Hexagonal Mn2SbCd from first principles

This crystal was built from Mn2SbBi (P-6m2; itself made from MnBi by substitution) by replacing Bi by Cd.

Method
Structure relaxed by PBE in the program Quantum ESPRESSO. Also run on that structure: r2SCAN (VASP). Relaxed separately: the machine-learned potential PET-OMat-S.

Computing times, on virtual CPUs of a shared server
Method | k-points | One run
PBE (Quantum ESPRESSO) | 10×10×6 | 85 s on 4 CPUs
r2SCAN (VASP) | 10×10×6 | not given
PET-OMat-S | n/a | under 1 s on 1 CPU
One run is the wall time to compute the 4-atom cell from scratch, at fixed geometry with those k-points, plus any analysis of its bands, orbitals and charges, which differs between methods.

The density of states is a broadened average over interpolated bands, and can be 20% or more from the value at the Fermi level itself. The formation energy's elemental references include antiferromagnetic fcc Mn. The Fermi velocity is from interpolated bands, which at times puts it 10 to 20% too low. The spins were started parallel, and another order may lie lower.

Properties
Property | PBE | PET-OMat-S | r2SCAN
Formation energy (eV/atom) | 0.314 | 0.297 | n/a
Spin moment per atom (μB) | 1.82 | n/a | 2.00
Volume per atom (Å³) | 21.04 | 20.97 | n/a
Density of states at E_F (states/eV per atom) | 0.85 | n/a | 0.69
Mean Fermi velocity (10⁵ m/s) | 3.2 | n/a | 3.5

It has no band gap in PBE.

Stability
At 0 K, PET-OMat-S finds almost no stiffness against one strain. In PBE it is unstable against its elements.

Structure
The crystal is hexagonal (P-6m2). Its primitive cell in POSCAR format:
Mn2SbCd
1.0
4.0806 0 0
-2.0403 3.5339 0
0 0 5.8355
Mn Sb Cd
2 1 1
Direct
0 0 0.2597
0 0 0.7403
0.3333 0.6667 0.5
0.6667 0.3333 0